Relaxed structures: ReW2O9

A uniaxial stress strained ReW2O9 along [11-20]. Positive strain is tensile. Indices refer to the conventional cell of the ordered crystal (P-3m1). On the cubic axes of the simpler crystal in which W and Re aren't told apart, [11-20] is of the type <110>. The atoms and the rest of the lattice relaxed, so that the only stress is the imposed one.

ReW2O9 (P-3m1), relaxed in SCAN (VASP):
{"group": "P-3m1", "cell": {"a": 5.35, "c": 6.555}, "sites": [["O", "3e", 0, 0.5, 0], ["O", "6i", 0.1653, 0.3306, 0.6643], ["Re", "1b", 0, 0, 0.5], ["W", "2d", "1/3", "2/3", 0.834]]}

ReW2O9 (P-3m1), relaxed in PBE (SIESTA):
{"group": "P-3m1", "cell": {"a": 5.4, "c": 6.61}, "sites": [["O", "3f", 0, 0.5, 0.5], ["O", "6i", 0.165, 0.33, 0.836], ["Re", "1a", 0, 0, 0], ["W", "2d", "1/3", "2/3", 0.6663]]}

ReW2O9 (P-3m1), -1% uniaxial strain along [11-20], relaxed in LDA (VASP):
{"group": "C2/m", "cell": {"a": 9.275, "b": 5.289, "c": 6.57, "beta": 90.36}, "sites": [["O", "2d", 0, 0.5, 0.5], ["O", "4f", 0.25, 0.25, 0.5], ["O", "4i", 0.1654, 0, 0.1645], ["O", "8j", 0.0827, 0.2485, 0.8356], ["Re", "2a", 0, 0, 0], ["W", "4i", 0.1667, 0.5, 0.6661]]}

ReW2O9 (P-3m1), -1% uniaxial strain along [11-20], relaxed in SCAN (VASP):
{"group": "C2/m", "cell": {"a": 9.29, "b": 5.296, "c": 6.584, "beta": 90.35}, "sites": [["O", "2d", 0, 0.5, 0.5], ["O", "4f", 0.25, 0.25, 0.5], ["O", "4i", 0.1653, 0, 0.1643], ["O", "8j", 0.0826, 0.2482, 0.8358], ["Re", "2a", 0, 0, 0], ["W", "4i", 0.1667, 0.5, 0.6661]]}

ReW2O9 (P-3m1), -1% uniaxial strain along [11-20], relaxed in PBE (SIESTA):
{"group": "C2/m", "cell": {"a": 9.375, "b": 5.345, "c": 6.641, "beta": 90.35}, "sites": [["O", "2d", 0, 0.5, 0.5], ["O", "4f", 0.25, 0.25, 0.5], ["O", "4i", 0.1649, 0, 0.164], ["O", "8j", 0.0824, 0.2478, 0.8362], ["Re", "2a", 0, 0, 0], ["W", "4i", 0.1666, 0.5, 0.6663]]}

ReW2O9 (P-3m1), -2% uniaxial strain along [11-20], relaxed in LDA (VASP):
{"group": "C2/m", "cell": {"a": 9.298, "b": 5.236, "c": 6.601, "beta": 90.72}, "sites": [["O", "2d", 0, 0.5, 0.5], ["O", "4f", 0.25, 0.25, 0.5], ["O", "4i", 0.1654, 0, 0.1646], ["O", "8j", 0.0826, 0.2487, 0.8358], ["Re", "2a", 0, 0, 0], ["W", "4i", 0.1666, 0.5, 0.6661]]}

ReW2O9 (P-3m1), -2% uniaxial strain along [11-20], relaxed in SCAN (VASP):
{"group": "C2/m", "cell": {"a": 9.313, "b": 5.243, "c": 6.614, "beta": 90.69}, "sites": [["O", "2d", 0, 0.5, 0.5], ["O", "4f", 0.25, 0.25, 0.5], ["O", "4i", 0.1653, 0, 0.1643], ["O", "8j", 0.0825, 0.2485, 0.8359], ["Re", "2a", 0, 0, 0], ["W", "4i", 0.1667, 0.5, 0.6661]]}

ReW2O9 (P-3m1), -2% uniaxial strain along [11-20], relaxed in PBE (SIESTA):
{"group": "C2/m", "cell": {"a": 9.397, "b": 5.291, "c": 6.671, "beta": 90.7}, "sites": [["O", "2d", 0, 0.5, 0.5], ["O", "4f", 0.25, 0.25, 0.5], ["O", "4i", 0.1649, 0, 0.164], ["O", "8j", 0.0824, 0.2481, 0.8364], ["Re", "2a", 0, 0, 0], ["W", "4i", 0.1666, 0.5, 0.6663]]}

ReW2O9 (P-3m1), -3% uniaxial strain along [11-20], relaxed in LDA (VASP):
{"group": "C2/m", "cell": {"a": 9.321, "b": 5.182, "c": 6.632, "beta": 91.08}, "sites": [["O", "2d", 0, 0.5, 0.5], ["O", "4f", 0.25, 0.25, 0.5], ["O", "4i", 0.1654, 0, 0.1646], ["O", "8j", 0.0825, 0.249, 0.8359], ["Re", "2a", 0, 0, 0], ["W", "4i", 0.1666, 0.5, 0.6661]]}

ReW2O9 (P-3m1), -3% uniaxial strain along [11-20], relaxed in SCAN (VASP):
{"group": "C2/m", "cell": {"a": 9.336, "b": 5.189, "c": 6.644, "beta": 91.03}, "sites": [["O", "2d", 0, 0.5, 0.5], ["O", "4f", 0.25, 0.25, 0.5], ["O", "4i", 0.1653, 0, 0.1643], ["O", "8j", 0.0824, 0.2487, 0.836], ["Re", "2a", 0, 0, 0], ["W", "4i", 0.1666, 0.5, 0.6661]]}

ReW2O9 (P-3m1), -3% uniaxial strain along [11-20], relaxed in PBE (SIESTA):
{"group": "C2/m", "cell": {"a": 9.42, "b": 5.237, "c": 6.702, "beta": 91.05}, "sites": [["O", "2d", 0, 0.5, 0.5], ["O", "4f", 0.25, 0.25, 0.5], ["O", "4i", 0.1649, 0, 0.164], ["O", "8j", 0.0823, 0.2484, 0.8365], ["Re", "2a", 0, 0, 0], ["W", "4i", 0.1666, 0.5, 0.6663]]}

ReW2O9 (P-3m1), -3% uniaxial strain along [11-20], other dimensions held, relaxed in LDA (VASP):
{"group": "C2/m", "cell": {"a": 9.253, "b": 5.182, "c": 6.539, "beta": 90.0}, "sites": [["O", "2b", 0, 0.5, 0], ["O", "4e", 0.25, 0.25, 0], ["O", "4i", 0.1651, 0, 0.3352], ["O", "8j", 0.0829, 0.2489, 0.6641], ["Re", "2c", 0, 0, 0.5], ["W", "4i", 0.1665, 0.5, 0.8339]]}

ReW2O9 (P-3m1), -3% uniaxial strain along [11-20], other dimensions held, relaxed in SCAN (VASP):
{"group": "C2/m", "cell": {"a": 9.266, "b": 5.189, "c": 6.556, "beta": 90.0}, "sites": [["O", "2d", 0, 0.5, 0.5], ["O", "4f", 0.25, 0.25, 0.5], ["O", "4i", 0.165, 0, 0.1645], ["O", "8j", 0.0828, 0.2487, 0.836], ["Re", "2a", 0, 0, 0], ["W", "4i", 0.1665, 0.5, 0.6662]]}

ReW2O9 (P-3m1), -3% uniaxial strain along [11-20], other dimensions held, relaxed in PBE (SIESTA):
{"group": "C2/m", "cell": {"a": 9.352, "b": 5.237, "c": 6.611, "beta": 90.0}, "sites": [["O", "2d", 0, 0.5, 0.5], ["O", "4f", 0.25, 0.25, 0.5], ["O", "4i", 0.1645, 0, 0.1644], ["O", "8j", 0.0828, 0.2483, 0.8365], ["Re", "2a", 0, 0, 0], ["W", "4i", 0.1665, 0.5, 0.6664]]}
